Relaxed structures: Au4Cu

In Au4Cu, every Au atom was replaced by Ag, Cd, Pt or Hg. Each began in the structure of Au4Cu, and the atoms and the lattice relaxed within its symmetry.

Au4Cu (I4/mmm), relaxed in LDA (VASP):
{"group": "I4/mmm", "cell": {"a": 2.839, "c": 19.275}, "sites": [["Au", "4e", 0, 0, 0.1965], ["Au", "4e", 0, 0, 0.4114], ["Cu", "2a", 0, 0, 0]]}

Au4Cu (I4/mmm), relaxed in BEEF-vdW (VASP):
{"group": "I4/mmm", "cell": {"a": 2.945, "c": 20.031}, "sites": [["Au", "4e", 0, 0, 0.1966], ["Au", "4e", 0, 0, 0.4114], ["Cu", "2a", 0, 0, 0]]}

Au4Cu (I4/mmm), relaxed in r2SCAN+SOC (our DFT code):
{"group": "I4/mmm", "cell": {"a": 2.87, "c": 19.653}, "sites": [["Au", "4e", 0, 0, 0.1966], ["Au", "4e", 0, 0, 0.4114], ["Cu", "2a", 0, 0, 0]]}

Au4Cu (I4/mmm), relaxed in HSE06 (our DFT code):
{"group": "I4/mmm", "cell": {"a": 2.875, "c": 19.917}, "sites": [["Au", "4e", 0, 0, 0.197], ["Au", "4e", 0, 0, 0.4102], ["Cu", "2a", 0, 0, 0]]}

Au4Cu (I4/mmm), relaxed in HSE12 (our DFT code):
{"group": "I4/mmm", "cell": {"a": 2.874, "c": 19.923}, "sites": [["Au", "4e", 0, 0, 0.197], ["Au", "4e", 0, 0, 0.4101], ["Cu", "2a", 0, 0, 0]]}

Au4Cu (I4/mmm), relaxed in optB88-vdW (SIESTA):
{"group": "I4/mmm", "cell": {"a": 2.972, "c": 18.958}, "sites": [["Au", "4e", 0, 0, 0.1961], ["Au", "4e", 0, 0, 0.412], ["Cu", "2a", 0, 0, 0]]}

Ag4Cu (I4/mmm), relaxed in BEEF-vdW (VASP):
{"group": "I4/mmm", "cell": {"a": 2.949, "c": 19.964}, "sites": [["Ag", "4e", 0, 0, 0.1967], ["Ag", "4e", 0, 0, 0.4101], ["Cu", "2a", 0, 0, 0]]}

Ag4Cu (I4/mmm), relaxed in HSE06 (our DFT code):
{"group": "I4/mmm", "cell": {"a": 2.859, "c": 20.322}, "sites": [["Ag", "4e", 0, 0, 0.1972], ["Ag", "4e", 0, 0, 0.4089], ["Cu", "2a", 0, 0, 0]]}

Ag4Cu (I4/mmm), relaxed in HSE12 (our DFT code):
{"group": "I4/mmm", "cell": {"a": 2.859, "c": 20.34}, "sites": [["Ag", "4e", 0, 0, 0.1972], ["Ag", "4e", 0, 0, 0.4088], ["Cu", "2a", 0, 0, 0]]}

Ag4Cu (I4/mmm), relaxed in optB88-vdW (SIESTA):
{"group": "I4/mmm", "cell": {"a": 2.891, "c": 19.629}, "sites": [["Ag", "4e", 0, 0, 0.1967], ["Ag", "4e", 0, 0, 0.4099], ["Cu", "2a", 0, 0, 0]]}

Cd4Cu (I4/mmm), relaxed in PBEsol (our DFT code):
{"group": "I4/mmm", "cell": {"a": 3.053, "c": 19.981}, "sites": [["Cd", "4e", 0, 0, 0.1947], ["Cd", "4e", 0, 0, 0.4163], ["Cu", "2a", 0, 0, 0]]}

Cd4Cu (I4/mmm), relaxed in BEEF-vdW (VASP):
{"group": "I4/mmm", "cell": {"a": 3.162, "c": 21.244}, "sites": [["Cd", "4e", 0, 0, 0.194], ["Cd", "4e", 0, 0, 0.4178], ["Cu", "2a", 0, 0, 0]]}

Cd4Cu (I4/mmm), relaxed in r2SCAN+SOC (our DFT code):
{"group": "I4/mmm", "cell": {"a": 3.084, "c": 20.156}, "sites": [["Cd", "4e", 0, 0, 0.1946], ["Cd", "4e", 0, 0, 0.417], ["Cu", "2a", 0, 0, 0]]}

Cd4Cu (I4/mmm), relaxed in HSE06 (our DFT code):
{"group": "I4/mmm", "cell": {"a": 3.185, "c": 19.394}, "sites": [["Cd", "4e", 0, 0, 0.1946], ["Cd", "4e", 0, 0, 0.4164], ["Cu", "2a", 0, 0, 0]]}

Cd4Cu (I4/mmm), relaxed in HSE12 (our DFT code):
{"group": "I4/mmm", "cell": {"a": 3.183, "c": 19.279}, "sites": [["Cd", "4e", 0, 0, 0.1946], ["Cd", "4e", 0, 0, 0.4164], ["Cu", "2a", 0, 0, 0]]}

Cd4Cu (I4/mmm), relaxed in optB88-vdW (SIESTA):
{"group": "I4/mmm", "cell": {"a": 3.094, "c": 20.351}, "sites": [["Cd", "4e", 0, 0, 0.1943], ["Cd", "4e", 0, 0, 0.4175], ["Cu", "2a", 0, 0, 0]]}

Pt4Cu (I4/mmm), relaxed in PBEsol (our DFT code):
{"group": "I4/mmm", "cell": {"a": 2.748, "c": 18.963}, "sites": [["Cu", "2a", 0, 0, 0], ["Pt", "4e", 0, 0, 0.1978], ["Pt", "4e", 0, 0, 0.4068]]}

Pt4Cu (I4/mmm), relaxed in BEEF-vdW (VASP):
{"group": "I4/mmm", "cell": {"a": 2.797, "c": 19.466}, "sites": [["Cu", "2a", 0, 0, 0], ["Pt", "4e", 0, 0, 0.1979], ["Pt", "4e", 0, 0, 0.4065]]}

Pt4Cu (I4/mmm), relaxed in r2SCAN+SOC (our DFT code):
{"group": "I4/mmm", "cell": {"a": 2.758, "c": 19.149}, "sites": [["Cu", "2a", 0, 0, 0], ["Pt", "4e", 0, 0, 0.1977], ["Pt", "4e", 0, 0, 0.407]]}

Pt4Cu (I4/mmm), relaxed in HSE06 (our DFT code):
{"group": "I4/mmm", "cell": {"a": 2.752, "c": 19.169}, "sites": [["Cu", "2a", 0, 0, 0], ["Pt", "4e", 0, 0, 0.1986], ["Pt", "4e", 0, 0, 0.4053]]}

Pt4Cu (I4/mmm), relaxed in HSE12 (our DFT code):
{"group": "I4/mmm", "cell": {"a": 2.752, "c": 19.126}, "sites": [["Cu", "2a", 0, 0, 0], ["Pt", "4e", 0, 0, 0.1989], ["Pt", "4e", 0, 0, 0.4049]]}

Pt4Cu (I4/mmm), relaxed in optB88-vdW (SIESTA):
{"group": "I4/mmm", "cell": {"a": 2.795, "c": 19.313}, "sites": [["Cu", "2a", 0, 0, 0], ["Pt", "4e", 0, 0, 0.1978], ["Pt", "4e", 0, 0, 0.407]]}

Hg4Cu (I4/mmm), unstable to distortion according to a learned potential, relaxed in PBEsol (our DFT code):
{"group": "I4/mmm", "cell": {"a": 3.049, "c": 21.637}, "sites": [["Cu", "2a", 0, 0, 0], ["Hg", "4e", 0, 0, 0.1928], ["Hg", "4e", 0, 0, 0.4206]]}

Hg4Cu (I4/mmm), unstable to distortion according to a learned potential, relaxed in LDA (VASP):
{"group": "I4/mmm", "cell": {"a": 3.02, "c": 21.357}, "sites": [["Cu", "2a", 0, 0, 0], ["Hg", "4e", 0, 0, 0.1931], ["Hg", "4e", 0, 0, 0.4201]]}

Hg4Cu (I4/mmm), unstable to distortion according to a learned potential, relaxed in BEEF-vdW (VASP) (doubtful: it relaxed to a cell whose proportions differ from the given one's by over 8%):
{"group": "I4/mmm", "cell": {"a": 3.36, "c": 22.894}, "sites": [["Cu", "2a", 0, 0, 0], ["Hg", "4e", 0, 0, 0.1903], ["Hg", "4e", 0, 0, 0.4265]]}

Hg4Cu (I4/mmm), unstable to distortion according to a learned potential, relaxed in r2SCAN+SOC (our DFT code):
{"group": "I4/mmm", "cell": {"a": 3.047, "c": 22.83}, "sites": [["Cu", "2a", 0, 0, 0], ["Hg", "4e", 0, 0, 0.1908], ["Hg", "4e", 0, 0, 0.4241]]}

Hg4Cu (I4/mmm), unstable to distortion according to a learned potential, relaxed in HSE06 (our DFT code):
{"group": "I4/mmm", "cell": {"a": 3.111, "c": 22.399}, "sites": [["Cu", "2a", 0, 0, 0], ["Hg", "4e", 0, 0, 0.1919], ["Hg", "4e", 0, 0, 0.4219]]}

Hg4Cu (I4/mmm), unstable to distortion according to a learned potential, relaxed in HSE12 (our DFT code):
{"group": "I4/mmm", "cell": {"a": 3.109, "c": 22.273}, "sites": [["Cu", "2a", 0, 0, 0], ["Hg", "4e", 0, 0, 0.1923], ["Hg", "4e", 0, 0, 0.4212]]}

Hg4Cu (I4/mmm), unstable to distortion according to a learned potential, relaxed in optB88-vdW (SIESTA) (doubtful: it relaxed to a cell whose proportions differ from the given one's by over 8%):
{"group": "I4/mmm", "cell": {"a": 3.147, "c": 20.899}, "sites": [["Cu", "2a", 0, 0, 0], ["Hg", "4e", 0, 0, 0.192], ["Hg", "4e", 0, 0, 0.4236]]}

Cd4Cu (I4/mmm), held on the lattice of Au4Cu, relaxed in r2SCAN (our DFT code):
{"group": "I4/mmm", "cell": {"a": 2.881, "c": 19.679}, "sites": [["Cd", "4e", 0, 0, 0.1956], ["Cd", "4e", 0, 0, 0.4134], ["Cu", "2a", 0, 0, 0]]}

Cd4Cu (I4/mmm), held on the lattice of Au4Cu, relaxed in PBEsol (our DFT code):
{"group": "I4/mmm", "cell": {"a": 2.858, "c": 19.456}, "sites": [["Cd", "4e", 0, 0, 0.1958], ["Cd", "4e", 0, 0, 0.4129], ["Cu", "2a", 0, 0, 0]]}

Cd4Cu (I4/mmm), held on the lattice of Au4Cu, relaxed in BEEF-vdW (VASP):
{"group": "I4/mmm", "cell": {"a": 2.945, "c": 20.035}, "sites": [["Cd", "4e", 0, 0, 0.1955], ["Cd", "4e", 0, 0, 0.4135], ["Cu", "2a", 0, 0, 0]]}

Cd4Cu (I4/mmm), held on the lattice of Au4Cu, relaxed in r2SCAN+SOC (our DFT code):
{"group": "I4/mmm", "cell": {"a": 2.871, "c": 19.649}, "sites": [["Cd", "4e", 0, 0, 0.1957], ["Cd", "4e", 0, 0, 0.4132], ["Cu", "2a", 0, 0, 0]]}

Cd4Cu (I4/mmm), held on the lattice of Au4Cu, relaxed in HSE06 (our DFT code):
{"group": "I4/mmm", "cell": {"a": 2.875, "c": 19.912}, "sites": [["Cd", "4e", 0, 0, 0.1959], ["Cd", "4e", 0, 0, 0.4127], ["Cu", "2a", 0, 0, 0]]}

Cd4Cu (I4/mmm), held on the lattice of Au4Cu, relaxed in HSE12 (our DFT code):
{"group": "I4/mmm", "cell": {"a": 2.875, "c": 19.92}, "sites": [["Cd", "4e", 0, 0, 0.196], ["Cd", "4e", 0, 0, 0.4126], ["Cu", "2a", 0, 0, 0]]}

Cd4Cu (I4/mmm), held on the lattice of Au4Cu, relaxed in optB88-vdW (SIESTA):
{"group": "I4/mmm", "cell": {"a": 2.973, "c": 18.955}, "sites": [["Cd", "4e", 0, 0, 0.1953], ["Cd", "4e", 0, 0, 0.4142], ["Cu", "2a", 0, 0, 0]]}
